Relaxed structures: Li2CdThTe4

In Li2CdThTe4, every Li atom was replaced by Na, K or Ag. Each began in the structure of Li2CdThTe4, and the atoms and the lattice relaxed within its symmetry.

Na2CdThTe4 (P2/m), relaxed in PBEsol:
{"group": "P2/m", "cell": {"a": 7.599, "b": 4.417, "c": 7.91, "beta": 109.75}, "sites": [["Cd", "1f", 0, 0.5, 0.5], ["Na", "1a", 0, 0, 0], ["Na", "1e", 0.5, 0.5, 0], ["Te", "2m", 0.2303, 0, 0.7215], ["Te", "2n", 0.2584, 0.5, 0.2544], ["Th", "1g", 0.5, 0, 0.5]]}

K2CdThTe4 (P2/m), relaxed in PBEsol:
{"group": "P2/m", "cell": {"a": 7.768, "b": 4.471, "c": 8.572, "beta": 108.95}, "sites": [["Cd", "1f", 0, 0.5, 0.5], ["K", "1a", 0, 0, 0], ["K", "1e", 0.5, 0.5, 0], ["Te", "2m", 0.2251, 0, 0.6977], ["Te", "2n", 0.2682, 0.5, 0.2788], ["Th", "1g", 0.5, 0, 0.5]]}

Ag2CdThTe4 (P2/m), unstable to distortion according to a learned potential, relaxed in PBEsol:
{"group": "P2/m", "cell": {"a": 7.14, "b": 4.381, "c": 7.531, "beta": 109.08}, "sites": [["Ag", "1a", 0, 0, 0], ["Ag", "1f", 0, 0.5, 0.5], ["Cd", "1e", 0.5, 0.5, 0], ["Te", "2m", 0.2533, 0, 0.7708], ["Te", "2n", 0.2243, 0.5, 0.2547], ["Th", "1g", 0.5, 0, 0.5]]}
